Relaxed structures: ZrTi6N7

Biaxial strain was applied to ZrTi6N7 in the (001) plane. Positive strain is tensile. Indices refer to the conventional cell of the ordered crystal (C2/m). On the cubic axes of the simpler crystal in which Ti and Zr aren't told apart, (001) is of the type {331}. The atoms and the rest of the lattice relaxed, so that the only stress is the imposed one.

ZrTi6N7 (C2/m), relaxed in r2SCAN (VASP):
{"group": "C2/m", "cell": {"a": 13.271, "b": 3.034, "c": 7.449, "beta": 112.07}, "sites": [["N", "2c", 0, 0, 0.5], ["N", "4i", 0.0755, 0.5, 0.2278], ["N", "4i", 0.1458, 0, 0.9265], ["N", "4i", 0.2157, 0.5, 0.6437], ["Ti", "4i", 0.0732, 0.5, 0.7082], ["Ti", "4i", 0.1437, 0, 0.4333], ["Ti", "4i", 0.2189, 0.5, 0.145], ["Zr", "2a", 0, 0, 0]]}

ZrTi6N7 (C2/m), relaxed in PBEsol (Quantum ESPRESSO):
{"group": "C2/m", "cell": {"a": 13.157, "b": 3.008, "c": 7.388, "beta": 112.04}, "sites": [["N", "2c", 0, 0, 0.5], ["N", "4i", 0.0757, 0.5, 0.2286], ["N", "4i", 0.1461, 0, 0.9262], ["N", "4i", 0.2157, 0.5, 0.644], ["Ti", "4i", 0.073, 0.5, 0.7087], ["Ti", "4i", 0.1438, 0, 0.4338], ["Ti", "4i", 0.2182, 0.5, 0.1448], ["Zr", "2a", 0, 0, 0]]}

ZrTi6N7 (C2/m), -1.6% biaxial strain in the (001) plane, relaxed in r2SCAN (VASP):
{"group": "C2/m", "cell": {"a": 13.059, "b": 2.985, "c": 7.504, "beta": 111.63}, "sites": [["N", "2c", 0, 0, 0.5], ["N", "4i", 0.0756, 0.5, 0.2286], ["N", "4i", 0.146, 0, 0.9262], ["N", "4i", 0.2155, 0.5, 0.6434], ["Ti", "4i", 0.0727, 0.5, 0.7084], ["Ti", "4i", 0.1438, 0, 0.4329], ["Ti", "4i", 0.2184, 0.5, 0.1454], ["Zr", "2a", 0, 0, 0]]}

ZrTi6N7 (C2/m), -1.6% biaxial strain in the (001) plane, relaxed in PBEsol (Quantum ESPRESSO):
{"group": "C2/m", "cell": {"a": 12.947, "b": 2.96, "c": 7.446, "beta": 111.63}, "sites": [["N", "2c", 0, 0, 0.5], ["N", "4i", 0.0757, 0.5, 0.2293], ["N", "4i", 0.1463, 0, 0.9259], ["N", "4i", 0.2155, 0.5, 0.6437], ["Ti", "4i", 0.0726, 0.5, 0.7088], ["Ti", "4i", 0.1439, 0, 0.4335], ["Ti", "4i", 0.2178, 0.5, 0.1453], ["Zr", "2a", 0, 0, 0]]}

ZrTi6N7 (C2/m), -0.8% biaxial strain in the (001) plane, relaxed in r2SCAN (VASP):
{"group": "C2/m", "cell": {"a": 13.166, "b": 3.009, "c": 7.476, "beta": 111.85}, "sites": [["N", "2c", 0, 0, 0.5], ["N", "4i", 0.0756, 0.5, 0.2282], ["N", "4i", 0.1459, 0, 0.9264], ["N", "4i", 0.2156, 0.5, 0.6436], ["Ti", "4i", 0.0729, 0.5, 0.7083], ["Ti", "4i", 0.1437, 0, 0.4331], ["Ti", "4i", 0.2187, 0.5, 0.1452], ["Zr", "2a", 0, 0, 0]]}

ZrTi6N7 (C2/m), -0.8% biaxial strain in the (001) plane, relaxed in PBEsol (Quantum ESPRESSO):
{"group": "C2/m", "cell": {"a": 13.052, "b": 2.984, "c": 7.416, "beta": 111.83}, "sites": [["N", "2c", 0, 0, 0.5], ["N", "4i", 0.0757, 0.5, 0.229], ["N", "4i", 0.1462, 0, 0.9261], ["N", "4i", 0.2156, 0.5, 0.6438], ["Ti", "4i", 0.0728, 0.5, 0.7087], ["Ti", "4i", 0.1439, 0, 0.4336], ["Ti", "4i", 0.218, 0.5, 0.1451], ["Zr", "2a", 0, 0, 0]]}

ZrTi6N7 (C2/m), +0.8% biaxial strain in the (001) plane, relaxed in r2SCAN (VASP):
{"group": "C2/m", "cell": {"a": 13.378, "b": 3.058, "c": 7.424, "beta": 112.3}, "sites": [["N", "2c", 0, 0, 0.5], ["N", "4i", 0.0755, 0.5, 0.2273], ["N", "4i", 0.1457, 0, 0.9266], ["N", "4i", 0.2157, 0.5, 0.6438], ["Ti", "4i", 0.0734, 0.5, 0.7081], ["Ti", "4i", 0.1438, 0, 0.4336], ["Ti", "4i", 0.2192, 0.5, 0.1449], ["Zr", "2a", 0, 0, 0]]}

ZrTi6N7 (C2/m), +0.8% biaxial strain in the (001) plane, relaxed in PBEsol (Quantum ESPRESSO):
{"group": "C2/m", "cell": {"a": 13.262, "b": 3.032, "c": 7.361, "beta": 112.26}, "sites": [["N", "2c", 0, 0, 0.5], ["N", "4i", 0.0757, 0.5, 0.2283], ["N", "4i", 0.146, 0, 0.9264], ["N", "4i", 0.2158, 0.5, 0.6441], ["Ti", "4i", 0.0732, 0.5, 0.7086], ["Ti", "4i", 0.1439, 0, 0.434], ["Ti", "4i", 0.2184, 0.5, 0.1446], ["Zr", "2a", 0, 0, 0]]}

ZrTi6N7 (C2/m), +1.6% biaxial strain in the (001) plane, relaxed in r2SCAN (VASP):
{"group": "C2/m", "cell": {"a": 13.484, "b": 3.082, "c": 7.401, "beta": 112.53}, "sites": [["N", "2c", 0, 0, 0.5], ["N", "4i", 0.0754, 0.5, 0.2268], ["N", "4i", 0.1455, 0, 0.9267], ["N", "4i", 0.2158, 0.5, 0.6439], ["Ti", "4i", 0.0737, 0.5, 0.7079], ["Ti", "4i", 0.1438, 0, 0.4339], ["Ti", "4i", 0.2194, 0.5, 0.1448], ["Zr", "2a", 0, 0, 0]]}

ZrTi6N7 (C2/m), +1.6% biaxial strain in the (001) plane, relaxed in PBEsol (Quantum ESPRESSO):
{"group": "C2/m", "cell": {"a": 13.368, "b": 3.056, "c": 7.335, "beta": 112.47}, "sites": [["N", "2c", 0, 0, 0.5], ["N", "4i", 0.0757, 0.5, 0.2279], ["N", "4i", 0.1459, 0, 0.9265], ["N", "4i", 0.2158, 0.5, 0.6442], ["Ti", "4i", 0.0735, 0.5, 0.7085], ["Ti", "4i", 0.144, 0, 0.4342], ["Ti", "4i", 0.2186, 0.5, 0.1445], ["Zr", "2a", 0, 0, 0]]}

ZrTi6N7 (C2/m), +1.6% biaxial strain in the (001) plane, other dimensions held, relaxed in r2SCAN (VASP):
{"group": "C2/m", "cell": {"a": 13.484, "b": 3.082, "c": 7.466, "beta": 112.39}, "sites": [["N", "2c", 0, 0, 0.5], ["N", "4i", 0.0753, 0.5, 0.2267], ["N", "4i", 0.1455, 0, 0.9267], ["N", "4i", 0.2156, 0.5, 0.6437], ["Ti", "4i", 0.0736, 0.5, 0.7077], ["Ti", "4i", 0.1437, 0, 0.4334], ["Ti", "4i", 0.2197, 0.5, 0.145], ["Zr", "2a", 0, 0, 0]]}

ZrTi6N7 (C2/m), +1.6% biaxial strain in the (001) plane, other dimensions held, relaxed in PBEsol (Quantum ESPRESSO):
{"group": "C2/m", "cell": {"a": 13.368, "b": 3.056, "c": 7.404, "beta": 112.36}, "sites": [["N", "2c", 0, 0, 0.5], ["N", "4i", 0.0756, 0.5, 0.2277], ["N", "4i", 0.1458, 0, 0.9264], ["N", "4i", 0.2157, 0.5, 0.644], ["Ti", "4i", 0.0734, 0.5, 0.7083], ["Ti", "4i", 0.1439, 0, 0.4338], ["Ti", "4i", 0.2189, 0.5, 0.1447], ["Zr", "2a", 0, 0, 0]]}
